Monoclinic YAgSn2S4 from first principles

The starting structure is a calculated one from the Alexandria database (agm004854946).

Method
We optimised the atoms and lattice with plane-wave r2SCAN in VASP, keeping the symmetry. We then ran the hybrid HSE06 (VASP) on the result. For comparison we relaxed it with PBEsol (VASP).

Computing times, on virtual CPUs of a shared Intel Xeon server
Method | k-points | One run
r2SCAN (VASP) | 4×6×4 | 4.7 min on 1 CPU
PBEsol (VASP) | 4×6×4 | 2.1 min on 1 CPU
TPSS (VASP) | 4×6×4 | 3.5 min on 2 CPUs
HSE06 (VASP) | 2×4×2 | 3 min on 8 CPUs
DD-RSH-CAM (VASP) | 2×4×2 | 3.9 min on 8 CPUs
One run is the wall time to compute the 8-atom cell from scratch, at fixed geometry with those k-points, plus any analysis of its bands, orbitals and charges, which differs between methods. One run of DD-RSH-CAM (VASP) leaves out the run for its permittivity.

The formation energy's elemental references include the S8 molecule.

Structure
data_YAgSn2S4
_symmetry_space_group_name_H-M 'P2/m'
_symmetry_Int_Tables_number 10
_cell_length_a 6.849
_cell_length_b 4.021
_cell_length_c 7.111
_cell_angle_alpha 90
_cell_angle_beta 109.16
_cell_angle_gamma 90
loop_
_atom_site_label
_atom_site_fract_x
_atom_site_fract_y
_atom_site_fract_z
S1 0.7369 0 0.2349
S2 0.2518 0.5 0.2363
Y1 0.5 0.5 0
Ag1 0 0 0
Sn1 0 0.5 0.5
Sn2 0.5 0 0.5

Y has 6 S at 2.75 to 2.77 Å; Ag has 6 S at 2.82 to 2.83 Å; Sn has 6 S at 2.86 to 2.93 Å.

Properties
Property | Method and value
Band gap (eV) | r2SCAN gives 0.77, HSE06 gives 1.16, PBEsol gives 0.40
Formation energy (eV/atom) | r2SCAN gives −0.919, PBEsol gives −0.840
Volume per atom (Å³) | r2SCAN gives 23.12, PBEsol gives 22.21
Bulk modulus (GPa) | r2SCAN gives 67, PBEsol gives 70
Shear modulus (GPa) | r2SCAN gives 27, PBEsol gives 26
Debye temperature from elasticity (K) | r2SCAN gives 271, PBEsol gives 267

In r2SCAN the gap is indirect; the valence edge is mainly S p, Sn s and Ag d; the conduction edge is mainly Y d and Sn p.

Stability
At 0 K, PBEsol finds it unstable, with imaginary vibration at the zone centre (down to 28i cm⁻¹).